Relaxed structures: KMgSb

In KMgSb, one Sb atom in 8 was replaced by Ge, As or Te. All runs used one cell of 24 atoms, in which the atoms and the lattice relaxed.

Ge substituting for Sb in KMgSb (P63mc), 1 in 8, spin-polarized, relaxed in PBEsol (VASP):
{"group": "P3m1", "cell": {"a": 9.551, "c": 11.642}, "sites": [["Ge", "1a", 0, 0, 0.7165], ["K", "1a", 0, 0, 0.0168], ["K", "1c", "2/3", "1/3", 0.5238], ["K", "3d", 0.1652, 0.3304, 0.5216], ["K", "3d", 0.5008, 0.0017, 0.022], ["Mg", "1b", "1/3", "2/3", 0.2441], ["Mg", "1b", "1/3", "2/3", 0.7439], ["Mg", "3d", 0.3196, 0.1598, 0.7444], ["Mg", "3d", 0.3329, 0.1665, 0.2447], ["Sb", "1c", "2/3", "1/3", 0.2205], ["Sb", "3d", 0.1666, 0.3331, 0.2178], ["Sb", "3d", 0.501, 0.002, 0.7197]]}

As substituting for Sb in KMgSb (P63mc), 1 in 8, relaxed in PBEsol (VASP):
{"group": "P3m1", "cell": {"a": 9.522, "c": 11.607}, "sites": [["As", "1a", 0, 0, 0.7168], ["K", "1a", 0, 0, 0.0156], ["K", "1c", "2/3", "1/3", 0.5246], ["K", "3d", 0.1648, 0.3295, 0.5228], ["K", "3d", 0.5008, 0.0015, 0.0219], ["Mg", "1b", "1/3", "2/3", 0.2449], ["Mg", "1b", "1/3", "2/3", 0.743], ["Mg", "3d", 0.317, 0.1585, 0.7429], ["Mg", "3d", 0.3332, 0.1666, 0.245], ["Sb", "1c", "2/3", "1/3", 0.2204], ["Sb", "3d", 0.1664, 0.3329, 0.2178], ["Sb", "3d", 0.5011, 0.0022, 0.7198]]}

Te substituting for Sb in KMgSb (P63mc), 1 in 8, relaxed in PBEsol (VASP):
{"group": "P3m1", "cell": {"a": 9.599, "c": 11.772}, "sites": [["K", "1a", 0, 0, 0.027], ["K", "1c", "2/3", "1/3", 0.5153], ["K", "3d", 0.1691, 0.3382, 0.5155], ["K", "3d", 0.5002, 0.0004, 0.0238], ["Mg", "1b", "1/3", "2/3", 0.2442], ["Mg", "1b", "1/3", "2/3", 0.7476], ["Mg", "3d", 0.3338, 0.1669, 0.2448], ["Mg", "3d", 0.3441, 0.172, 0.7489], ["Sb", "1c", "2/3", "1/3", 0.2172], ["Sb", "3d", 0.0025, 0.5012, 0.7169], ["Sb", "3d", 0.1666, 0.3332, 0.2177], ["Te", "1a", 0, 0, 0.7217]]}
